Crystal record: La2Co4GeSb3 (P-4m2)

La2Co4GeSb3 was derived from La2Ni4GeSb3 (P-4m2) by replacing Ni by Co.

The geometry is from r2SCAN (our DFT code, 500 eV cutoff) under symmetry constraints. Values from PBEsol (our DFT code) and the machine-learned potential SevenNet-0 follow a separate relaxation.

Computing times, on virtual CPUs of a shared AMD EPYC server
Method | k-points | One run
r2SCAN (our DFT code) | 7×7×3 | 2.3 min on 1 CPU
r2SCAN (VASP) | 7×7×3 | not given
PBEsol (our DFT code) | 7×7×3 | 70 s on 1 CPU
r2SCAN+SOC (VASP) | 7×7×3 | not given
revTPSS (VASP) | 7×7×3 | not given
mBEEF (VASP) | 7×7×3 | not given
SevenNet-0 | n/a | under 1 s on 1 CPU
One run is the wall time to compute the 10-atom cell from scratch, at fixed geometry with those k-points, plus any analysis of its bands, orbitals and charges, which differs between methods.

r2SCAN tends to overstate a metal's moments. Bulk La2Co4GeSb3 was computed with parallel spins. At its relaxed geometry under PBEsol, one antiparallel start ends within 15 meV per magnetic atom, so the true order is left open. That test may not hold for r2SCAN, which finds much larger moments.

{"space_group": "P-4m2 (No. 115)", "abc_angstrom": [4.383, 4.383, 9.985], "angles": [90, 90, 90], "sites": [["Co", "1a", 0, 0, 0], ["Co", "1b", 0.5, 0.5, 0], ["Co", "2g", 0.5, 0, 0.3854], ["Ge", "1c", 0.5, 0.5, 0.5], ["Sb", "1d", 0, 0, 0.5], ["Sb", "2g", 0.5, 0, 0.1317], ["La", "2g", 0, 0.5, 0.2524]]}

Property | Method and value
Formation energy (eV/atom) | r2SCAN gives −0.506, PBEsol gives −0.579, SevenNet-0 gives −0.590
Spin moment per atom (μB) | r2SCAN gives 0.20, PBEsol gives 0.15
Volume per atom (Å³) | r2SCAN gives 19.18, PBEsol gives 18.54, SevenNet-0 gives 19.30
Bulk modulus (GPa) | PBEsol gives 122, SevenNet-0 gives 113

It has no band gap in r2SCAN, and the states at the Fermi level are mainly Co d. The hybrid HSE06 in our DFT code has no result, as its electronic state failed the program's own checks. The hybrid HSE06 in the program VASP has no result, as it failed a test of convergence.

At 0 K, PBEsol finds no imaginary vibration at the zone centre.